Relaxed structures: Hf6MnAsP

In Hf6MnAsP, the spins of the Mn atoms were started parallel, alternating in sign from one plane of Mn to the next, or absent. The atoms, the lattice and the sizes of the moments relaxed in each state.

Hf6MnAsP (P-6), spins ferromagnetic, relaxed in PBEsol (VASP):
{"group": "P-6", "cell": {"a": 7.295, "c": 3.484}, "sites": [["As", "1d", "1/3", "2/3", 0.5], ["Hf", "3j", 0.4169, 0.4066, 0], ["Hf", "3k", 0.2509, 0.0021, 0.5], ["Mn", "1a", 0, 0, 0], ["P", "1f", "2/3", "1/3", 0.5]]}

Hf6MnAsP (P-6), spins alternating (0001) planes, relaxed in PBEsol (VASP):
{"group": "P-6", "cell": {"a": 7.298, "c": 3.477}, "sites": [["As", "1f", "2/3", "1/3", 0.5], ["Hf", "3j", 0.0104, 0.5935, 0], ["Hf", "3k", 0.0021, 0.251, 0.5], ["Mn", "1a", 0, 0, 0], ["P", "1d", "1/3", "2/3", 0.5]]}

Hf6MnAsP (started in P-6), spins alternating (10-10) planes, relaxed in PBEsol (VASP):
{"group": "Pm", "cell": {"a": 7.288, "b": 3.484, "c": 12.65, "beta": 90.01}, "sites": [["As", "1b", 0, 0.5, 0.3335], ["As", "1b", 0.5001, 0.5, 0.8335], ["Hf", "1a", 0.0886, 0, 0.5052], ["Hf", "1a", 0.1984, 0, 0.7914], ["Hf", "1a", 0.2137, 0, 0.2034], ["Hf", "1a", 0.5885, 0, 0.0052], ["Hf", "1a", 0.6983, 0, 0.2914], ["Hf", "1a", 0.7137, 0, 0.7034], ["Hf", "1b", 0.2496, 0.5, 0.0011], ["Hf", "1b", 0.3742, 0.5, 0.6246], ["Hf", "1b", 0.3773, 0.5, 0.3743], ["Hf", "1b", 0.7497, 0.5, 0.5011], ["Hf", "1b", 0.8742, 0.5, 0.1246], ["Hf", "1b", 0.8773, 0.5, 0.8743], ["Mn", "1a", 0.4982, 0, 0.5], ["Mn", "1a", 0.998, 0, 0], ["P", "1b", 0.0002, 0.5, 0.6666], ["P", "1b", 0.5001, 0.5, 0.1666]]}

Hf6MnAsP (started in P-6), spins alternating (10-11) planes, relaxed in PBEsol (VASP):
{"group": "Cm", "cell": {"a": 14.631, "b": 6.924, "c": 7.311, "beta": 119.97}, "sites": [["As", "4b", 0.3334, 0.25, 0.3334], ["Hf", "2a", 0.0052, 0.5, 0.5943], ["Hf", "2a", 0.0052, 0, 0.5943], ["Hf", "2a", 0.203, 0.5, 0.4164], ["Hf", "2a", 0.203, 0, 0.4165], ["Hf", "2a", 0.2918, 0, 0.9898], ["Hf", "2a", 0.2919, 0.5, 0.9898], ["Hf", "4b", 0.001, 0.25, 0.2511], ["Hf", "4b", 0.1247, 0.2501, 0.9984], ["Hf", "4b", 0.3744, 0.2501, 0.7509], ["Mn", "2a", 0, 0, 0.9993], ["Mn", "2a", 0.4996, 0, 0.9987], ["P", "4b", 0.1666, 0.25, 0.6667]]}

Hf6MnAsP (P-6), no spin, relaxed in PBEsol (VASP):
{"group": "P-6", "cell": {"a": 7.298, "c": 3.477}, "sites": [["As", "1d", "1/3", "2/3", 0.5], ["Hf", "3j", 0.4168, 0.4065, 0], ["Hf", "3k", 0.251, 0.0021, 0.5], ["Mn", "1a", 0, 0, 0], ["P", "1f", "2/3", "1/3", 0.5]]}

Hf6MnAsP (P-6), no spin, relaxed in r2SCAN-L (VASP):
{"group": "P-6", "cell": {"a": 7.371, "c": 3.513}, "sites": [["As", "1d", "1/3", "2/3", 0.5], ["Hf", "3j", 0.4149, 0.4047, 0], ["Hf", "3k", 0.2508, 0.0017, 0.5], ["Mn", "1a", 0, 0, 0], ["P", "1f", "2/3", "1/3", 0.5]]}
